Relaxed structures: In5S5Cl

Biaxial strain was applied to In5S5Cl in the (001) plane. Positive strain is tensile. The atoms and the rest of the lattice relaxed, so that the only stress is the imposed one.

In5S5Cl (P21/m), relaxed in PBE (VASP):
{"group": "P2_1/m", "cell": {"a": 9.074, "b": 3.984, "c": 15.365, "beta": 94.07}, "sites": [["Cl", "2e", 0.3272, 0.75, 0.0078], ["In", "2e", 0.0481, 0.25, 0.6464], ["In", "2e", 0.1329, 0.25, 0.065], ["In", "2e", 0.2357, 0.75, 0.2925], ["In", "2e", 0.3429, 0.75, 0.5546], ["In", "2e", 0.374, 0.25, 0.8474], ["S", "2e", 0.0364, 0.25, 0.9014], ["S", "2e", 0.1672, 0.25, 0.5017], ["S", "2e", 0.2127, 0.75, 0.7036], ["S", "2e", 0.3151, 0.25, 0.2005], ["S", "2e", 0.464, 0.75, 0.4016]]}

In5S5Cl (P21/m), +0.75% biaxial strain in the (001) plane, relaxed in PBE (VASP):
{"group": "P2_1/m", "cell": {"a": 9.144, "b": 4.014, "c": 15.224, "beta": 93.87}, "sites": [["Cl", "2e", 0.3255, 0.75, 0.0069], ["In", "2e", 0.0501, 0.25, 0.6474], ["In", "2e", 0.1302, 0.25, 0.0658], ["In", "2e", 0.2344, 0.75, 0.2938], ["In", "2e", 0.3433, 0.75, 0.5548], ["In", "2e", 0.3763, 0.25, 0.8491], ["S", "2e", 0.0372, 0.25, 0.901], ["S", "2e", 0.1697, 0.25, 0.5015], ["S", "2e", 0.2122, 0.75, 0.7044], ["S", "2e", 0.3118, 0.25, 0.2009], ["S", "2e", 0.4644, 0.75, 0.4009]]}

In5S5Cl (P21/m), +1.5% biaxial strain in the (001) plane, relaxed in PBE (VASP):
{"group": "P2_1/m", "cell": {"a": 9.212, "b": 4.044, "c": 15.085, "beta": 93.7}, "sites": [["Cl", "2e", 0.3241, 0.75, 0.0059], ["In", "2e", 0.0519, 0.25, 0.6481], ["In", "2e", 0.1278, 0.25, 0.0665], ["In", "2e", 0.2329, 0.75, 0.2949], ["In", "2e", 0.3438, 0.75, 0.555], ["In", "2e", 0.379, 0.25, 0.8505], ["S", "2e", 0.0377, 0.25, 0.9006], ["S", "2e", 0.1722, 0.25, 0.5012], ["S", "2e", 0.2117, 0.75, 0.7051], ["S", "2e", 0.3088, 0.25, 0.2012], ["S", "2e", 0.4646, 0.75, 0.4001]]}

In5S5Cl (P21/m), +2.25% biaxial strain in the (001) plane, relaxed in PBE (VASP):
{"group": "P2_1/m", "cell": {"a": 9.28, "b": 4.074, "c": 14.955, "beta": 93.56}, "sites": [["Cl", "2e", 0.3232, 0.75, 0.005], ["In", "2e", 0.0538, 0.25, 0.6486], ["In", "2e", 0.1255, 0.25, 0.0672], ["In", "2e", 0.2314, 0.75, 0.2962], ["In", "2e", 0.3445, 0.75, 0.5552], ["In", "2e", 0.382, 0.25, 0.8517], ["S", "2e", 0.0379, 0.25, 0.9002], ["S", "2e", 0.175, 0.25, 0.5008], ["S", "2e", 0.2114, 0.75, 0.7057], ["S", "2e", 0.3059, 0.25, 0.2017], ["S", "2e", 0.4647, 0.75, 0.3994]]}

In5S5Cl (P21/m), +2.25% biaxial strain in the (001) plane, other dimensions held, relaxed in PBE (VASP):
{"group": "P2_1/m", "cell": {"a": 9.28, "b": 4.074, "c": 15.364, "beta": 94.12}, "sites": [["Cl", "2e", 0.3222, 0.75, 0.0105], ["In", "2e", 0.0556, 0.25, 0.6478], ["In", "2e", 0.1255, 0.25, 0.0686], ["In", "2e", 0.2296, 0.75, 0.2971], ["In", "2e", 0.3454, 0.75, 0.5554], ["In", "2e", 0.3712, 0.25, 0.8551], ["S", "2e", 0.0403, 0.25, 0.9039], ["S", "2e", 0.1747, 0.25, 0.5039], ["S", "2e", 0.2148, 0.75, 0.7036], ["S", "2e", 0.3007, 0.25, 0.2041], ["S", "2e", 0.4608, 0.75, 0.4018]]}
